Relaxed structures: GeSb2Te4

In GeSb2Te4, one Ge atom in 7 was replaced by Na or Rh. All runs used one cell of 49 atoms, in which the atoms and the lattice relaxed.

GeSb2Te4 (R3m), relaxed in rev-vdW-DF2 (CP2K):
{"group": "R3m", "cell": {"a": 4.303, "c": 43.252}, "sites": [["Ge", "3a", 0, 0, 0.9951], ["Sb", "3a", 0, 0, 0.5146], ["Sb", "3a", 0, 0, 0.7542], ["Te", "3a", 0, 0, 0.1342], ["Te", "3a", 0, 0, 0.3801], ["Te", "3a", 0, 0, 0.628], ["Te", "3a", 0, 0, 0.8887]]}

Na substituting for Ge in GeSb2Te4 (R3m), 1 in 7, relaxed in r2SCAN+rVV10 (our DFT code):
{"group": "R3", "cell": {"a": 11.196, "c": 42.768}, "sites": [["Ge", "9b", 0.0514, 0.2379, 0.3759], ["Ge", "9b", 0.1336, 0.7017, 0.7089], ["Na", "3a", 0, 0, 0.7069], ["Sb", "3a", 0, 0, 0.2289], ["Sb", "3a", 0, 0, 0.4681], ["Sb", "9b", 0.0457, 0.2363, 0.896], ["Sb", "9b", 0.0496, 0.2369, 0.1361], ["Sb", "9b", 0.1445, 0.7152, 0.2294], ["Sb", "9b", 0.1451, 0.7156, 0.4679], ["Te", "3a", 0, 0, 0.0951], ["Te", "3a", 0, 0, 0.3445], ["Te", "3a", 0, 0, 0.6032], ["Te", "3a", 0, 0, 0.8479], ["Te", "9b", 0.0357, 0.2344, 0.0107], ["Te", "9b", 0.0458, 0.2373, 0.2691], ["Te", "9b", 0.0478, 0.2383, 0.5154], ["Te", "9b", 0.0493, 0.2391, 0.7608], ["Te", "9b", 0.1186, 0.7195, 0.3413], ["Te", "9b", 0.1415, 0.7135, 0.8481], ["Te", "9b", 0.1428, 0.7136, 0.0943], ["Te", "9b", 0.1435, 0.7146, 0.6027]]}

Na substituting for Ge in GeSb2Te4 (R3m), 1 in 7, relaxed in rVV10 (our DFT code):
{"group": "R3", "cell": {"a": 11.448, "c": 43.18}, "sites": [["Ge", "9b", 0.0509, 0.2381, 0.0888], ["Ge", "9b", 0.1346, 0.7031, 0.422], ["Na", "3a", 0, 0, 0.4198], ["Sb", "3a", 0, 0, 0.183], ["Sb", "3a", 0, 0, 0.9442], ["Sb", "9b", 0.0464, 0.2364, 0.6114], ["Sb", "9b", 0.0489, 0.237, 0.8505], ["Sb", "9b", 0.1448, 0.7153, 0.9447], ["Sb", "9b", 0.1451, 0.7153, 0.1823], ["Te", "3a", 0, 0, 0.057], ["Te", "3a", 0, 0, 0.3189], ["Te", "3a", 0, 0, 0.5625], ["Te", "3a", 0, 0, 0.8094], ["Te", "9b", 0.0366, 0.2346, 0.7232], ["Te", "9b", 0.0462, 0.2375, 0.9846], ["Te", "9b", 0.0479, 0.2387, 0.23], ["Te", "9b", 0.049, 0.2383, 0.4749], ["Te", "9b", 0.121, 0.719, 0.0542], ["Te", "9b", 0.1411, 0.7128, 0.5627], ["Te", "9b", 0.1432, 0.7139, 0.8089], ["Te", "9b", 0.1434, 0.7148, 0.3182]]}

Rh substituting for Ge in GeSb2Te4 (R3m), 1 in 7, relaxed in r2SCAN+rVV10 (our DFT code):
{"group": "R3", "cell": {"a": 11.103, "c": 42.612}, "sites": [["Ge", "9b", 0.0487, 0.8096, 0.9565], ["Ge", "9b", 0.1433, 0.4286, 0.2898], ["Rh", "3a", 0, 0, 0.2826], ["Sb", "3a", 0, 0, 0.5324], ["Sb", "3a", 0, 0, 0.7711], ["Sb", "9b", 0.0478, 0.8109, 0.438], ["Sb", "9b", 0.0482, 0.811, 0.1999], ["Sb", "9b", 0.1428, 0.428, 0.7707], ["Sb", "9b", 0.1433, 0.4284, 0.5324], ["Te", "3a", 0, 0, 0.1525], ["Te", "3a", 0, 0, 0.3972], ["Te", "3a", 0, 0, 0.6568], ["Te", "3a", 0, 0, 0.9066], ["Te", "9b", 0.0434, 0.825, 0.3189], ["Te", "9b", 0.0455, 0.8088, 0.8195], ["Te", "9b", 0.0486, 0.8099, 0.0637], ["Te", "9b", 0.0503, 0.8115, 0.5737], ["Te", "9b", 0.1414, 0.4276, 0.152], ["Te", "9b", 0.1435, 0.4275, 0.397], ["Te", "9b", 0.144, 0.4272, 0.6564], ["Te", "9b", 0.1589, 0.4482, 0.9103]]}

Rh substituting for Ge in GeSb2Te4 (R3m), 1 in 7, relaxed in rVV10 (our DFT code):
{"group": "R3", "cell": {"a": 11.383, "c": 42.885}, "sites": [["Ge", "9b", 0.0475, 0.2375, 0.518], ["Ge", "9b", 0.1437, 0.7156, 0.8514], ["Rh", "3a", 0, 0, 0.8593], ["Sb", "3a", 0, 0, 0.3729], ["Sb", "3a", 0, 0, 0.611], ["Sb", "9b", 0.0481, 0.2386, 0.04], ["Sb", "9b", 0.0488, 0.2382, 0.2775], ["Sb", "9b", 0.1442, 0.7147, 0.6099], ["Sb", "9b", 0.1448, 0.7144, 0.373], ["Te", "3a", 0, 0, 0.2363], ["Te", "3a", 0, 0, 0.4837], ["Te", "3a", 0, 0, 0.7476], ["Te", "3a", 0, 0, 0.9908], ["Te", "9b", 0.0437, 0.2173, 0.8992], ["Te", "9b", 0.0474, 0.2395, 0.6578], ["Te", "9b", 0.0494, 0.2393, 0.4138], ["Te", "9b", 0.0499, 0.2397, 0.1511], ["Te", "9b", 0.1422, 0.7118, 0.9904], ["Te", "9b", 0.1424, 0.7153, 0.7471], ["Te", "9b", 0.1452, 0.7171, 0.2361], ["Te", "9b", 0.16, 0.7094, 0.489]]}

Rh substituting for Ge in GeSb2Te4 (R3m), 1 in 7, relaxed in rev-vdW-DF2 (CP2K):
{"group": "R3", "cell": {"a": 11.338, "c": 42.905}, "sites": [["Ge", "9b", 0.0476, 0.8102, 0.2431], ["Ge", "9b", 0.1438, 0.4307, 0.5765], ["Rh", "3a", 0, 0, 0.5689], ["Sb", "3a", 0, 0, 0.0565], ["Sb", "3a", 0, 0, 0.8174], ["Sb", "9b", 0.0479, 0.8114, 0.7232], ["Sb", "9b", 0.0483, 0.8113, 0.4853], ["Sb", "9b", 0.1429, 0.4284, 0.0562], ["Sb", "9b", 0.1442, 0.4285, 0.8175], ["Te", "3a", 0, 0, 0.1918], ["Te", "3a", 0, 0, 0.4376], ["Te", "3a", 0, 0, 0.6815], ["Te", "3a", 0, 0, 0.9449], ["Te", "9b", 0.0434, 0.826, 0.6058], ["Te", "9b", 0.0451, 0.8084, 0.1048], ["Te", "9b", 0.0483, 0.8091, 0.3484], ["Te", "9b", 0.0503, 0.8115, 0.8588], ["Te", "9b", 0.1412, 0.4271, 0.4372], ["Te", "9b", 0.1435, 0.427, 0.944], ["Te", "9b", 0.1435, 0.4276, 0.6818], ["Te", "9b", 0.1618, 0.4517, 0.1964]]}
